Relaxed structures: Cs5Nb2S4Cl9

In Cs5Nb2S4Cl9, one Nb atom in 4 was replaced by Zr, Mo or W. All runs used one cell of 40 atoms, in which the atoms and the lattice relaxed.

Zr substituting for Nb in Cs5Nb2S4Cl9 (Immm), 1 in 4, spin-polarized, relaxed in HSE06:
40
Lattice="-3.7109 5.2501 -8.343 3.7109 -5.2501 -8.343 -7.4216 -10.5001 0" pbc="T T T"
Cl -7.418 -7.787 -14.459
Cs -3.702 -8.126 -14.003
Cs -3.704 -2.334 -13.923
Cl -1.723 -5.242 -13.39
Cl -5.682 -5.244 -13.298
Cl -5.492 -10.503 -11.775
Cl -1.984 -0.004 -11.645
Cs 0.004 -2.928 -11.107
Cs -7.416 -7.597 -11.034
Cl -3.713 -7.901 -10.594
Cl -3.715 -2.538 -10.458
Cl -3.706 2.538 -10.458
Zr -3.711 -10.5 -9.972
Nb -3.711 0 -9.791
Cs -3.723 -15.717 -8.344
S -5.432 -11.516 -8.284
S -1.988 -11.509 -8.285
S -5.434 -9.491 -8.285
S -1.989 -9.485 -8.284
Cl -7.422 -5.25 -8.343
Cs -3.698 -5.283 -8.344
Cl 0 -5.25 -8.342
S -5.472 -0.995 -8.348
S -1.953 -1.004 -8.348
S -5.469 1.004 -8.348
S -1.95 0.995 -8.348
Nb -3.711 0 -6.904
Nb -3.711 -10.5 -6.741
Cl -3.717 -2.536 -6.234
Cl -3.705 2.536 -6.234
Cl -3.715 -7.964 -6.116
Cs -7.43 -7.625 -5.66
Cs -0.006 -2.917 -5.58
Cl -5.45 -10.506 -4.955
Cl -1.988 -0.008 -5.047
Cl -5.641 -5.247 -3.432
Cl -1.727 -5.246 -3.302
Cs -3.715 -2.322 -2.764
Cs -3.716 -8.153 -2.691
Cl -7.42 -7.849 -2.251

Zr substituting for Nb in Cs5Nb2S4Cl9 (Immm), 1 in 4, spin-polarized, relaxed in PBEsol:
40
Lattice="-3.5895 5.1561 -8.17 3.5895 -5.1561 -8.17 -7.179 -10.3122 0" pbc="T T T"
Cl -7.177 -7.676 -14.164
Cs -3.578 -8.007 -13.711
Cs -3.579 -2.28 -13.652
Cl -1.706 -5.151 -13.053
Cl -5.47 -5.152 -12.984
Cl -5.351 -10.314 -11.588
Cl -1.881 -0.002 -11.462
Cs 0.013 -2.879 -10.855
Cs -7.165 -7.459 -10.799
Cl -3.591 -7.727 -10.375
Cl -3.592 -2.52 -10.262
Zr -3.589 -10.312 -9.772
Nb -3.589 0 -9.625
Cs -3.596 -15.443 -8.17
Cl -7.179 -5.156 -8.175
Cs -3.583 -5.182 -8.17
Cl 0 -5.156 -8.165
S -5.346 -1.003 -8.174
S -1.834 -1.009 -8.174
S -5.345 1.009 -8.174
S -1.833 1.003 -8.174
S -5.321 -11.332 -8.108
S -1.857 -11.328 -8.108
S -5.322 -9.297 -8.108
S -1.858 -9.292 -8.108
Nb -3.589 0 -6.722
Nb -3.589 -10.312 -6.601
Cl -3.592 -2.517 -6.082
Cl -3.587 2.517 -6.082
Cl -3.591 -7.792 -5.994
Cs -7.191 -7.461 -5.541
Cs -0.01 -2.876 -5.482
Cl -1.883 -0.005 -4.883
Cl -5.298 -10.316 -4.814
Cl -5.417 -5.154 -3.418
Cl -1.708 -5.154 -3.292
Cs -3.602 -2.277 -2.685
Cs -3.604 -8.009 -2.629
Cl -7.178 -7.741 -2.205
Cl 0.002 -2.636 -2.092

Zr substituting for Nb in Cs5Nb2S4Cl9 (Immm), 1 in 4, spin-polarized, relaxed in r2SCAN:
40
Lattice="-3.6459 5.2273 -8.2995 3.6459 -5.2273 -8.2995 -7.294 -10.4561 0" pbc="T T T"
Cl -7.291 -7.781 -14.377
Cs -3.638 -8.117 -13.936
Cs -3.638 -2.305 -13.86
Cl -1.727 -5.222 -13.283
Cl -5.558 -5.224 -13.202
Cl -5.426 -10.458 -11.751
Cl -1.918 -0.003 -11.619
Cs -7.286 -7.55 -10.969
Cs 0.005 -2.931 -11.034
Cl -3.649 -7.843 -10.549
Cl -3.649 -2.555 -10.417
Cl -3.643 2.554 -10.417
Zr -3.648 -10.456 -9.935
Nb -3.646 0 -9.758
Cs -3.659 -15.649 -8.298
Cs -3.636 -5.262 -8.298
Cl -7.293 -5.228 -8.301
Cl -0.001 -5.228 -8.295
S -5.42 -1 -8.303
S -1.874 -1.008 -8.303
S -5.419 1.007 -8.303
S -1.873 0.999 -8.303
S -5.388 -11.475 -8.242
S -1.907 -11.468 -8.243
S -5.388 -9.443 -8.243
S -1.907 -9.436 -8.242
Nb -3.646 0 -6.846
Nb -3.648 -10.456 -6.7
Cl -3.65 -2.552 -6.184
Cl -3.643 2.552 -6.184
Cl -3.65 -7.903 -6.078
Cs -7.303 -7.567 -5.636
Cs -0.009 -2.923 -5.56
Cl -1.92 -0.006 -4.983
Cl -5.383 -10.46 -4.902
Cl -5.514 -5.227 -3.451
Cl -1.729 -5.225 -3.32
Cs -3.655 -8.134 -2.669
Cs -3.652 -2.297 -2.735
Cl -7.292 -7.841 -2.25

Mo substituting for Nb in Cs5Nb2S4Cl9 (Immm), 1 in 4, spin-polarized, relaxed in HSE06:
40
Lattice="-3.7026 5.2842 -8.2275 3.7026 -5.2842 -8.2275 -7.4059 -10.5691 0" pbc="T T T"
Cs -3.706 -8.196 -13.724
Cs -3.706 -2.357 -13.75
Cl -5.699 -5.278 -13.198
Cl -1.727 -5.278 -13.152
Cl -5.383 -10.571 -11.524
Cl -1.974 -0.004 -11.515
Cs -7.392 -7.649 -10.935
Cs 0.013 -2.932 -10.919
Cl -3.697 -13.154 -10.262
Cl -3.709 -7.984 -10.262
Cl -3.709 -2.537 -10.321
Cl -3.696 2.537 -10.321
Mo -3.703 -10.569 -9.718
Nb -3.703 0 -9.662
S -5.456 -11.575 -8.267
S -1.945 -11.564 -8.267
S -5.462 -9.574 -8.267
S -1.951 -9.563 -8.267
Cl -7.406 -5.285 -8.221
Cs -3.714 -5.267 -8.205
Cl 0 -5.284 -8.213
S -5.466 -0.995 -8.219
S -1.945 -1.004 -8.22
S -5.461 1.003 -8.22
S -1.94 0.995 -8.219
Cs -3.692 5.266 -8.205
Nb -3.703 -10.569 -6.83
Nb -3.703 0 -6.777
Cl -3.695 -13.104 -6.157
Cl -3.711 -8.034 -6.157
Cl -3.71 -2.536 -6.116
Cl -3.696 2.535 -6.116
Cs -7.403 -7.658 -5.497
Cs 0.003 -2.928 -5.522
Cl -5.41 -10.576 -4.97
Cl -1.976 -0.006 -4.924
Cl -5.726 -5.282 -3.296
Cl -1.729 -5.281 -3.287
Cs -3.717 -8.205 -2.708
Cs -3.716 -2.352 -2.691

Mo substituting for Nb in Cs5Nb2S4Cl9 (Immm), 1 in 4, spin-polarized, relaxed in PBEsol:
40
Lattice="-3.5844 5.184 -8.0686 3.5844 -5.184 -8.0686 -7.1664 -10.3665 0" pbc="T T T"
Cs 0.007 -0.019 -16.112
Cl 0.005 -2.666 -14.043
Cs -3.588 -8.044 -13.482
Cs -3.588 -2.307 -13.5
Cl -5.474 -5.178 -12.889
Cl -1.708 -5.179 -12.836
Cl -5.245 -10.369 -11.355
Cl -1.874 -0.003 -11.346
Cs -7.163 -7.493 -10.71
Cs 0.004 -2.881 -10.69
Cl -3.579 -12.911 -10.078
Cl -3.587 -7.823 -10.078
Cl -3.588 -2.519 -10.138
Cl -3.579 2.519 -10.138
Mo -3.583 -10.367 -9.562
Nb -3.584 0 -9.505
S -5.326 -11.379 -8.121
S -1.835 -11.372 -8.121
S -5.33 -9.362 -8.121
S -1.839 -9.355 -8.121
Cl -7.167 -5.183 -8.062
Cl 0.001 -5.184 -8.056
S -5.344 -1.003 -8.056
S -1.827 -1.008 -8.056
S -5.341 1.009 -8.056
S -1.823 1.003 -8.056
Cs -3.59 -5.164 -8.043
Nb -3.583 -10.367 -6.666
Nb -3.584 0 -6.608
Cl -3.576 -12.888 -6.018
Cl -3.589 -7.846 -6.018
Cl -3.588 -2.517 -5.975
Cs -7.161 -7.506 -5.414
Cs 0.005 -2.876 -5.432
Cl -5.275 -10.372 -4.821
Cl -1.876 -0.004 -4.767
Cl -5.505 -5.181 -3.287
Cl -1.709 -5.181 -3.278
Cs -3.587 -8.056 -2.642
Cs -3.587 -2.302 -2.622

Mo substituting for Nb in Cs5Nb2S4Cl9 (Immm), 1 in 4, spin-polarized, relaxed in r2SCAN:
40
Lattice="-3.6389 5.2692 -8.1874 3.6389 -5.2692 -8.1874 -7.2777 -10.5385 0" pbc="T T T"
Cs 0.005 -0.02 -16.35
Cs -3.643 -8.186 -13.676
Cs -3.642 -2.337 -13.695
Cl -5.567 -5.264 -13.097
Cl -1.729 -5.264 -13.051
Cl -5.324 -10.541 -11.501
Cl -1.908 -0.003 -11.494
Cs -7.269 -7.609 -10.871
Cs 0.01 -2.936 -10.854
Cl -3.644 -2.555 -10.283
Cl -3.634 2.555 -10.283
Cl -3.634 -13.135 -10.231
Cl -3.643 -7.941 -10.231
Mo -3.639 -10.538 -9.688
Nb -3.639 0 -9.633
S -5.404 -11.547 -8.228
S -1.87 -11.54 -8.228
S -5.408 -9.536 -8.228
S -1.874 -9.53 -8.228
Cl -7.278 -5.269 -8.179
Cl 0 -5.269 -8.175
Cs -3.644 -5.249 -8.162
S -5.415 -1 -8.178
S -1.867 -1.006 -8.179
S -5.411 1.006 -8.179
S -1.863 1 -8.178
Nb -3.639 -10.538 -6.775
Nb -3.639 0 -6.724
Cl -3.633 -13.094 -6.111
Cl -3.644 -7.983 -6.111
Cl -3.644 -2.552 -6.071
Cl -3.634 2.552 -6.071
Cs -7.273 -7.622 -5.488
Cs 0.003 -2.933 -5.507
Cl -5.35 -10.544 -4.909
Cl -1.91 -0.005 -4.863
Cl -5.593 -5.267 -3.314
Cl -1.73 -5.266 -3.307
Cs -3.648 -8.198 -2.684
Cs -3.649 -2.333 -2.666

W substituting for Nb in Cs5Nb2S4Cl9 (Immm), 1 in 4, spin-polarized, relaxed in HSE06:
40
Lattice="-3.7166 5.2295 -8.2598 3.7166 -5.2295 -8.2598 -7.433 -10.4589 0" pbc="T T T"
Cl -7.432 -7.76 -14.381
Cs -3.733 -8.101 -13.848
Cs -3.732 -2.344 -13.811
Cl -5.71 -5.231 -13.209
Cl -1.725 -5.231 -13.216
Cl -1.992 -0.001 -11.556
Cl -5.414 -10.46 -11.514
Cs -7.454 -7.568 -10.958
Cs -0.02 -2.889 -10.972
Cl -3.715 -12.895 -10.392
Cl -3.718 -8.023 -10.392
Cl -3.718 -2.535 -10.364
Cl -3.715 2.535 -10.364
W -3.716 -10.459 -9.711
Nb -3.717 0 -9.698
Cs -3.731 -15.648 -8.268
S -5.428 -11.494 -8.277
S -2.004 -11.492 -8.278
S -5.429 -9.426 -8.278
S -2.005 -9.424 -8.277
Cs -3.701 -5.27 -8.268
Cl -7.433 -5.229 -8.259
Cl 0 -5.229 -8.27
S -5.478 -0.998 -8.256
S -1.956 -1.001 -8.255
S -5.478 1.001 -8.255
S -1.955 0.998 -8.256
Nb -3.716 -10.459 -6.816
Nb -3.717 0 -6.815
Cl -3.719 -2.538 -6.153
Cl -3.714 2.538 -6.153
Cl -3.718 -7.928 -6.121
Cs -7.417 -7.587 -5.589
Cs 0.015 -2.885 -5.552
Cl -1.991 0.001 -4.956
Cl -5.44 -10.457 -4.949
Cl -5.735 -5.228 -3.255
Cl -1.725 -5.228 -3.297
Cs -3.696 -8.121 -2.698
Cs -3.697 -2.341 -2.712

W substituting for Nb in Cs5Nb2S4Cl9 (Immm), 1 in 4, spin-polarized, relaxed in PBEsol:
40
Lattice="-3.5876 5.1359 -8.0981 3.5876 -5.1359 -8.0981 -7.1814 -10.276 0" pbc="T T T"
Cl -7.178 -7.646 -14.084
Cl 0.001 -2.615 -14.109
Cs -3.599 -7.965 -13.594
Cs -3.598 -2.293 -13.559
Cl -5.474 -5.141 -12.901
Cl -1.708 -5.14 -12.896
Cl -1.884 -0.002 -11.391
Cl -5.267 -10.276 -11.336
Cs -7.21 -7.426 -10.725
Cs -0.031 -2.852 -10.738
Cl -3.59 -12.701 -10.2
Cl -3.594 -7.849 -10.2
Cl -3.591 -2.519 -10.182
W -3.592 -10.275 -9.537
Nb -3.589 -0.001 -9.542
Cs -3.61 -15.377 -8.103
S -5.301 -11.323 -8.129
S -1.881 -11.32 -8.13
S -5.303 -9.23 -8.13
S -1.883 -9.226 -8.129
Cs -3.575 -5.173 -8.103
Cl -7.18 -5.139 -8.096
Cl -0.002 -5.137 -8.105
S -5.35 -1.007 -8.094
S -1.83 -1.01 -8.093
S -5.349 1.008 -8.093
S -1.828 1.005 -8.094
Nb -3.592 -10.275 -6.655
Nb -3.589 -0.001 -6.646
Cl -3.594 -7.768 -5.985
Cl -3.591 -2.523 -6.011
Cs -7.173 -7.449 -5.496
Cs 0.007 -2.845 -5.46
Cl -5.298 -10.273 -4.802
Cl -1.882 0.002 -4.798
Cl -1.707 -5.136 -3.293
Cl -5.505 -5.138 -3.237
Cs -3.562 -7.988 -2.627
Cs -3.559 -2.286 -2.64
Cl 0 -2.619 -2.084

W substituting for Nb in Cs5Nb2S4Cl9 (Immm), 1 in 4, spin-polarized, relaxed in r2SCAN:
40
Lattice="-3.6438 5.2157 -8.2215 3.6438 -5.2157 -8.2215 -7.2877 -10.4313 0" pbc="T T T"
Cl -7.286 -7.762 -14.297
Cl 0.001 -2.658 -14.332
Cs -3.655 -8.101 -13.792
Cs -3.655 -2.317 -13.759
Cl -5.561 -5.218 -13.118
Cl -1.727 -5.218 -13.117
Cl -5.34 -10.432 -11.485
Cl -1.917 -0.001 -11.54
Cs -7.309 -7.529 -10.894
Cs -0.022 -2.901 -10.91
Cl -3.642 -12.888 -10.355
Cl -3.645 -7.975 -10.355
Cl -3.645 -2.552 -10.331
W -3.644 -10.431 -9.669
Nb -3.644 0 -9.672
Cs -3.658 -15.608 -8.233
S -5.363 -11.477 -8.248
S -1.923 -11.474 -8.249
S -5.365 -9.389 -8.249
S -1.924 -9.386 -8.248
Cs -3.629 -5.255 -8.233
Cl -7.288 -5.216 -8.22
Cl 0 -5.216 -8.231
S -5.42 -1.003 -8.218
S -1.868 -1.005 -8.217
S -5.419 1.005 -8.217
S -1.868 1.003 -8.218
Nb -3.644 -10.431 -6.769
Nb -3.644 0 -6.765
Cl -3.645 -7.885 -6.075
Cl -3.645 -2.557 -6.111
Cs -7.277 -7.546 -5.571
Cs 0.012 -2.898 -5.538
Cl -5.37 -10.429 -4.897
Cl -1.917 0.003 -4.896
Cl -5.592 -5.215 -3.264
Cl -1.727 -5.215 -3.319
Cs -3.622 -8.118 -2.672
Cs -3.622 -2.315 -2.688
Cl 0.001 -2.663 -2.11
